Pt2AuGa3 (C2)

This crystal was built from AuGa (Amm2; itself made from Ga by substitution) by replacing 66.7% of the Au by Pt in an ordered pattern.

Method
PBEsol: plane-wave DFT (GPAW), gave the structure
PET-OMat-S: machine-learned potential, relaxed for itself

Computing times, on virtual CPUs of a shared server
Method | k-points | One run
PBEsol (GPAW) | 8×7×7 | 3 min on 2 CPUs
PET-OMat-S | n/a | under 1 s on 1 CPU
One run is the wall time to compute the 6-atom cell from scratch, at fixed geometry with those k-points, plus any analysis of its bands, orbitals and charges, which differs between methods.

The cell's proportions changed by 41% as it relaxed. The density of states is a broadened average over interpolated bands, and can be 20% or more from the value at the Fermi level itself. A review of the runs doubts the density of states, as the k-mesh, or the interpolation on it, may be too coarse.

Properties
Property | Method and value
Formation energy (eV/atom) | PBEsol gives −0.427, PET-OMat-S gives −0.432
Volume per atom (Å³) | PBEsol gives 17.32, PET-OMat-S gives 18.19
Density of states within 0.4 eV of E_F (states/eV per atom) | PBEsol gives 0.34

It has no band gap in PBEsol.

Stability
At 0 K, PET-OMat-S finds almost no stiffness against one strain.

Structure
The crystal is monoclinic, C2 (No. 5), with a = 6.849 Å, b = 6.154 Å, c = 4.937 Å, β = 92.8°. Its sites are Ga 4c (0.340, 0.356, 0.325), 2a (0, 0.337, 0); Pt 4c (0.171, 0.987, 0.168); Au 2b (0, 0.478, 1/2).